Orthorhombic ZrTeO4 from first principles

This crystal was modelled from SnTeO4 (Cmmm; itself made from SnO2 by substitution) by replacing Sn by Zr.

We optimised the atoms and lattice with plane-wave PBEsol in VASP, keeping the symmetry. We then ran G0W0@PBE (ABINIT) on the result. For comparison we relaxed it with the machine-learned potential MACE-MPA-0+D3(BJ).

A machine-learned potential finds that this structure, once disturbed, distorts and gains at least 70 meV per atom. The G0W0@PBE k-mesh misses a band edge, which was reached by a step of 0.34 eV along the PBEsol bands. Spin-orbit coupling is left out of the properties listed below, though the crystal holds Te.

Band gap (eV): PBEsol gives 1.16, G0W0@PBE gives 1.88
Formation energy (eV/atom): PBEsol gives −2.192, MACE-MPA-0+D3(BJ) gives −2.286
Volume per atom (Å³): PBEsol gives 13.49, MACE-MPA-0+D3(BJ) gives 13.70
Bulk modulus (GPa): PBEsol gives 180, MACE-MPA-0+D3(BJ) gives 173
Harmonic-mean electron mass (m_e): PBEsol gives 0.423

In PBEsol the gap is indirect; the valence edge is mainly O p and Te s; the conduction edge is mainly Te p and Zr d. The hybrid PBE0@PBE in the program GPAW disagrees on the band gap, giving 2.76 eV.

At 0 K, PBEsol finds it unstable, with imaginary vibration at the zone centre (down to 239i cm⁻¹).

The crystal is orthorhombic, Cmmm (No. 65), with a = 6.975 Å, b = 7.024 Å, c = 3.305 Å. Its sites are O 4j (0, 0.202, 1/2), 4g (0.311, 0, 0); Zr 2c (0, 1/2, 1/2); Te 2a (0, 0, 0).

Computing times, on virtual CPUs of a shared server
Method | k-points | One run
PBEsol (VASP) | 5×5×7 | not given
mBJ (VASP) | 5×5×7 | not given
PBE0@PBE (GPAW) | 3×3×4 | 76 s on 2 CPUs
G0W0@PBE (ABINIT) | 2×2×3 | not given
MACE-MPA-0+D3(BJ) | n/a | under 1 s on 1 CPU
One run is the wall time to compute the 6-atom cell from scratch, at fixed geometry with those k-points, plus any analysis of its bands, orbitals and charges, which differs between methods.